Cu2NiIn (Cmcm)

Cu2NiIn was built from Cu3Sn (P63/mmc) by replacing Sn by In, then replacing 33.3% of the Cu by Ni in an ordered pattern.

The geometry is from r2SCAN (VASP, 500 eV cutoff) under symmetry constraints. Values from the machine-learned potential SevenNet-l3i5 follow a separate relaxation.

Computing times, on virtual CPUs of a shared Intel Xeon server
Method | k-points | One run
r2SCAN (VASP) | 7×7×8 | 2.7 min on 12 CPUs
SevenNet-l3i5 | n/a | under 1 s on 1 CPU
One run is the wall time to compute the 8-atom cell from scratch, at fixed geometry with those k-points, plus any analysis of its bands, orbitals and charges, which differs between methods.

The properties listed below are for a state with no moment on Ni. Optical values are for the mean permittivity over polarisations, from direct transitions, broadened by 0.1 eV or more, and lack excitons, local fields and phonons. They have a k-mesh of their own (10×10×12), which can leave them a few per cent off. Free electrons have Gaussian fillings of 0.2 eV here, and an assumed damping of 0.1 eV. In tests on known metals, the reflectance of orange or red light was typically 5 points off, but up to 30 in coloured ones such as copper and gold. In tests on known crystals, the index and extinction at 193 nm were typically 0.1 off, and at times 0.6. The density of states is a broadened average over interpolated bands, and can be 20% or more from the value at the Fermi level itself.

data_Cu2NiIn
_symmetry_space_group_name_H-M 'Cmcm'
_symmetry_Int_Tables_number 63
_cell_length_a 5.279
_cell_length_b 9.421
_cell_length_c 4.302
_cell_angle_alpha 90
_cell_angle_beta 90
_cell_angle_gamma 90
loop_
_atom_site_label
_atom_site_fract_x
_atom_site_fract_y
_atom_site_fract_z
Ni1 0 0.1611 0.75
Cu1 0.2374 0.0744 0.25
In1 0 0.3264 0.25

Property | Method and value
Formation energy (eV/atom) | r2SCAN gives −0.044, SevenNet-l3i5 gives −0.052
Volume per atom (Å³) | r2SCAN gives 13.37, SevenNet-l3i5 gives 13.74
Reflectance at 589 nm (%) | r2SCAN gives 58.0
Refractive index at 589 nm | r2SCAN gives 2.50
Extinction coefficient at 193 nm | r2SCAN gives 1.88
Bulk modulus (GPa) | SevenNet-l3i5 gives 126
Density of states within 0.4 eV of E_F (states/eV per atom) | r2SCAN gives 0.42

It has no band gap in r2SCAN, and the states at the Fermi level are mainly Ni d and Cu d.

At 0 K, SevenNet-l3i5 finds no imaginary vibration in a supercell of 64 atoms. Its r2SCAN energy of mixing from Cu3In and Ni3In in the P63/mmc structure is −15 meV/atom.